Relaxed structures: CoAg3Cu4

In CoAg3Cu4, every Co atom was replaced by Ni, Ru or Rh. Each began in the structure of CoAg3Cu4, and the atoms and the lattice relaxed within its symmetry.

CoAg3Cu4 (P2/m), spin-polarized, relaxed in r2SCAN:
{"group": "P2/m", "cell": {"a": 4.614, "b": 2.734, "c": 8.94, "beta": 101.75}, "sites": [["Ag", "1g", 0.5, 0, 0.5], ["Ag", "2m", 0.2415, 0, 0.756], ["Co", "1f", 0, 0.5, 0.5], ["Cu", "1a", 0, 0, 0], ["Cu", "1e", 0.5, 0.5, 0], ["Cu", "2n", 0.2487, 0.5, 0.2358]]}

NiAg3Cu4 (P2/m), relaxed in r2SCAN:
{"group": "P2/m", "cell": {"a": 4.567, "b": 2.723, "c": 8.91, "beta": 102.47}, "sites": [["Ag", "1g", 0.5, 0, 0.5], ["Ag", "2m", 0.2346, 0, 0.752], ["Cu", "1a", 0, 0, 0], ["Cu", "1e", 0.5, 0.5, 0], ["Cu", "2n", 0.2539, 0.5, 0.2358], ["Ni", "1f", 0, 0.5, 0.5]]}

RuAg3Cu4 (P2/m), relaxed in r2SCAN:
{"group": "P2/m", "cell": {"a": 4.789, "b": 2.643, "c": 8.961, "beta": 98.69}, "sites": [["Ag", "1g", 0.5, 0, 0.5], ["Ag", "2m", 0.2554, 0, 0.7609], ["Cu", "1a", 0, 0, 0], ["Cu", "1e", 0.5, 0.5, 0], ["Cu", "2n", 0.2384, 0.5, 0.2351], ["Ru", "1f", 0, 0.5, 0.5]]}
